Relaxed structures: VPtGa

Films of VPtGa were cut with (100) or (110) faces. Each has the bulk's composition, and bare surfaces. The in-plane lattice was held at the bulk's, and all atoms relaxed.

The (100) surface of VPtGa (I4mm), 9.7 Å film, relaxed in r2SCAN:
21
Lattice="2.7721 0 0 0 11.0397 0 0 0 21.295" pbc="T T F"
Pt 1.386 1.232 6.451
Ga 1.386 9.618 6.48
V 1.386 5.563 6.721
Ga 0 3.387 7.205
Pt 0 7.656 7.469
V 0 0.068 8.241
V 1.386 5.479 8.943
Pt 1.386 2.161 9.244
Ga 1.386 9.099 9.32
V 0 0.136 10.648
Ga 0 3.932 10.648
Pt 0 7.081 10.648
Ga 1.386 9.099 11.975
Pt 1.386 2.161 12.051
V 1.386 5.479 12.352
V 0 0.068 13.054
Pt 0 7.656 13.826
Ga 0 3.387 14.09
V 1.386 5.563 14.574
Pt 1.386 1.232 14.844
Ga 1.386 9.618 14.815

The (100) surface of VPtGa (I4mm), 9.7 Å film, relaxed in PBEsol:
21
Lattice="2.765 0 0 0 10.9501 0 0 0 21.295" pbc="T T F"
Pt 1.382 1.216 6.495
Ga 1.382 9.546 6.49
V 1.382 5.519 6.727
Ga 0 3.36 7.22
Pt 0 7.591 7.503
V 0 0.062 8.28
V 1.382 5.435 8.921
Pt 1.382 2.155 9.255
Ga 1.382 9.013 9.333
V 0 0.138 10.648
Ga 0 3.938 10.648
Pt 0 6.997 10.648
Pt 1.382 2.155 12.04
Ga 1.382 9.013 11.962
V 1.382 5.435 12.374
V 0 0.062 13.015
Pt 0 7.591 13.792
Ga 0 3.36 14.075
V 1.382 5.519 14.568
Pt 1.382 1.216 14.8
Ga 1.382 9.546 14.805

The (100) surface of VPtGa (I4mm), 9.7 Å film, relaxed in r2SCAN+SOC:
21
Lattice="2.769 0 0 0 11.0511 0 0 0 21.295" pbc="T T F"
Pt 1.384 1.243 6.463
Ga 1.384 9.631 6.482
V 1.384 5.576 6.721
Ga 0 3.396 7.202
Pt 0 7.666 7.479
V 0 0.065 8.243
V 1.384 5.482 8.943
Pt 1.384 2.155 9.247
Ga 1.384 9.104 9.322
V 0 0.13 10.648
Ga 0 3.93 10.648
Pt 0 7.079 10.648
Pt 1.384 2.155 12.048
Ga 1.384 9.104 11.973
V 1.384 5.482 12.352
V 0 0.065 13.052
Pt 0 7.666 13.816
Ga 0 3.396 14.093
V 1.384 5.576 14.574
Pt 1.384 1.243 14.832
Ga 1.384 9.631 14.813

The (110) surface of VPtGa (I4mm), 9.8 Å film, relaxed in r2SCAN:
15
Lattice="3.9203 0 0 -1.9601 5.5198 0 0 0 20.8206" pbc="T T F"
Ga 1.96 3.624 6.188
V 1.96 0.02 6.639
Pt 0 2.043 6.575
V 1.96 5.501 8.34
Pt 1.96 1.758 8.485
Ga 0 3.693 8.455
Pt 0 1.855 10.41
Ga 1.96 3.745 10.41
V 0 5.508 10.41
Pt 1.96 1.758 12.336
Ga 0 3.693 12.366
V 1.96 5.501 12.48
V 1.96 0.02 14.182
Pt 0 2.043 14.246
Ga 1.96 3.624 14.633

The (110) surface of VPtGa (I4mm), 9.8 Å film, relaxed in PBEsol:
15
Lattice="3.9102 0 0 -1.9551 5.475 0 0 0 20.8206" pbc="T T F"
Ga 1.955 3.598 6.207
V 1.955 0.026 6.64
Pt 0 2.001 6.597
V 1.955 5.461 8.349
Pt 1.955 1.746 8.495
Ga 0 3.674 8.458
Pt 0 1.82 10.41
Ga 1.955 3.723 10.41
V 0 5.471 10.41
Pt 1.955 1.746 12.326
Ga 0 3.674 12.363
V 1.955 5.461 12.472
V 1.955 0.026 14.181
Pt 0 2.001 14.224
Ga 1.955 3.598 14.614

The (110) surface of VPtGa (I4mm), 9.8 Å film, relaxed in r2SCAN+SOC:
15
Lattice="3.9159 0 0 -1.958 5.5255 0 0 0 20.8206" pbc="T T F"
Ga 1.958 3.624 6.191
V 1.958 0.028 6.638
Pt 0 2.039 6.582
V 1.958 5.51 8.344
Pt 1.958 1.761 8.488
Ga 0 3.698 8.455
Pt 0 1.849 10.41
Ga 1.958 3.747 10.41
V 0 5.515 10.41
Pt 1.958 1.761 12.333
Ga 0 3.698 12.366
V 1.958 5.51 12.477
V 1.958 0.028 14.183
Pt 0 2.039 14.239
Ga 1.958 3.624 14.63
